Relaxed structures: RhAl

The crystal structure of RhAl was changed from P3m1 to CsCl type or CuPt type. The composition was held, and the atoms and the lattice relaxed within each structure's symmetry.

RhAl (P3m1), relaxed in PBE:
{"group": "P3m1", "cell": {"a": 2.843, "c": 8.417}, "sites": [["Al", "1a", 0, 0, 0.5144], ["Al", "1c", "2/3", "1/3", 0.2356], ["Rh", "1a", 0, 0, 0.012], ["Rh", "1b", "1/3", "2/3", 0.738]]}

RhAl (P3m1), relaxed in r2SCAN:
{"group": "P3m1", "cell": {"a": 2.815, "c": 8.365}, "sites": [["Al", "1a", 0, 0, 0.5146], ["Al", "1c", "2/3", "1/3", 0.2353], ["Rh", "1a", 0, 0, 0.0122], ["Rh", "1b", "1/3", "2/3", 0.7379]]}

RhAl (R-3m), relaxed in PBE:
{"group": "R-3m", "cell": {"a": 2.884, "c": 11.877}, "sites": [["Al", "3a", 0, 0, 0], ["Rh", "3b", 0, 0, 0.5]]}

RhAl (R-3m), relaxed in r2SCAN:
{"group": "R-3m", "cell": {"a": 2.849, "c": 11.858}, "sites": [["Al", "3a", 0, 0, 0], ["Rh", "3b", 0, 0, 0.5]]}
